Trigonal LiTaF3 from first principles

This crystal was derived from LiVF3 (R-3) by replacing V by Ta.

Structure relaxed by PBEsol in the program VASP. Also run on that structure: the hybrid r2SCANh (VASP).

Computing times, on virtual CPUs of a shared server
Method | k-points | One run
PBEsol (VASP) | 7×7×7 | not given
MS2 (GPAW) | 7×7×7 | 11 min on 6 CPUs
r2SCANh (VASP) | 4×4×4 | not given
One run is the wall time to compute the 10-atom cell from scratch, at fixed geometry with those k-points, plus any analysis of its bands, orbitals and charges, which differs between methods.

The crystal is trigonal, R-3 (No. 148, hexagonal axes), with a = 4.653 Å, c = 16.884 Å. Its sites are Li 6c (0, 0, 0.1503); F 18f (0.3612, 0.0095, 0.0948); Ta 6c (0, 0, 0.3349). Li has 6 F at 1.91 to 2.09 Å; Ta has 6 F at 2.19 to 2.20 Å.

Property | PBEsol | r2SCANh
Band gap (eV) | 0.39 | 0.56
Formation energy (eV/atom) | −2.444 | n/a
Volume per atom (Å³) | 10.55 | n/a

In PBEsol the gap is nearly direct; the valence edge is mainly Ta d; the conduction edge is mainly Ta d. The machine-learned potential MACE-MPA-0 has no result, as it relaxes the parent to another structure.